Relaxed structures: TiMo3

In TiMo3, every Ti atom was replaced by Zr, Nb or Ta. Each began in the structure of TiMo3, and the atoms and the lattice relaxed within its symmetry.

ZrMo3 (Immm), relaxed in r2SCAN (VASP):
{"group": "Immm", "cell": {"a": 3.235, "b": 4.581, "c": 9.162}, "sites": [["Mo", "2c", 0, 0, 0.5], ["Mo", "4j", 0, 0.5, 0.2397], ["Zr", "2a", 0, 0, 0]]}

ZrMo3 (Immm), relaxed in PBEsol (GPAW):
{"group": "Immm", "cell": {"a": 3.201, "b": 4.545, "c": 9.065}, "sites": [["Mo", "2c", 0, 0, 0.5], ["Mo", "4j", 0, 0.5, 0.2409], ["Zr", "2a", 0, 0, 0]]}

NbMo3 (Immm), relaxed in PBEsol (GPAW):
{"group": "Immm", "cell": {"a": 3.158, "b": 4.468, "c": 8.95}, "sites": [["Mo", "2c", 0, 0, 0.5], ["Mo", "4j", 0, 0.5, 0.2474], ["Nb", "2a", 0, 0, 0]]}

ZrMo3 (Immm), held on the lattice of TiMo3, relaxed in r2SCAN (VASP):
{"group": "Immm", "cell": {"a": 3.163, "b": 4.419, "c": 8.967}, "sites": [["Mo", "2c", 0, 0, 0.5], ["Mo", "4j", 0, 0.5, 0.2419], ["Zr", "2a", 0, 0, 0]]}

ZrMo3 (Immm), held on the lattice of TiMo3, relaxed in PBEsol (GPAW):
{"group": "Immm", "cell": {"a": 3.133, "b": 4.396, "c": 8.864}, "sites": [["Mo", "2c", 0, 0, 0.5], ["Mo", "4j", 0, 0.5, 0.2429], ["Zr", "2a", 0, 0, 0]]}
